Crystal record: Pb2BiNbO6 (I4/m)

Pb2BiNbO6 was derived from Ba2BiNbO6 (I4/m; itself made from SrTiO3 by substitution) by replacing Ba by Pb.

Method
r2SCAN: meta-GGA DFT (VASP), gave the structure
HSE06@PBE: hybrid DFT (GPAW), at the r2SCAN geometry
PBEsol: plane-wave DFT (VASP), relaxed for itself

Computing times, on virtual CPUs of a shared Intel Xeon server
Method | k-points | One run
r2SCAN (VASP) | 6×6×6 | not given
r2SCAN (GPAW) | 6×6×6 | 15 min on 8 CPUs
PBEsol (VASP) | 6×6×6 | not given
mBJ (VASP) | 6×6×6 | not given
HSE06@PBE (GPAW) | 4×4×4 | 7 min on 8 CPUs
One run is the wall time to compute the 10-atom cell from scratch, at fixed geometry with those k-points, plus any analysis of its bands, orbitals and charges, which differs between methods.

A machine-learned potential finds that this structure, once disturbed, distorts and gains at least 60 meV per atom. Spin-orbit coupling is left out of the properties listed below, though the crystal holds Bi and Pb.

Properties
Property | r2SCAN | HSE06@PBE | PBEsol
Band gap (eV) | 1.66 | 2.24 | 1.25
Formation energy (eV/atom) | −1.829 | n/a | −1.724
Volume per atom (Å³) | 14.98 | n/a | 14.76
Harmonic-mean electron mass (m_e) | 0.415 | n/a | 0.388
Harmonic-mean hole mass (m_e) | 0.43 | n/a | 0.43

In r2SCAN the gap is indirect; the valence edge is mainly O p and Bi s; the conduction edge is mainly Pb p.

Stability
At 0 K, the machine-learned potential SevenNet-l3i5 finds it unstable, with imaginary vibration at the zone centre (down to 123i cm⁻¹).

Structure
The crystal is tetragonal (I4/m). Its primitive cell in POSCAR format:
Pb2BiNbO6
1.0
-2.9495 2.9495 4.3042
2.9495 -2.9495 4.3042
2.9495 2.9495 -4.3042
O Nb Pb Bi
6 1 2 1
Direct
0.8003 0.3436 0.1439
0.3436 0.1997 0.5433
0.6564 0.8003 0.4567
0.1997 0.6564 0.8561
0.7311 0.7311 0
0.2689 0.2689 0
0.5 0.5 0
0.75 0.25 0.5
0.25 0.75 0.5
0 0 0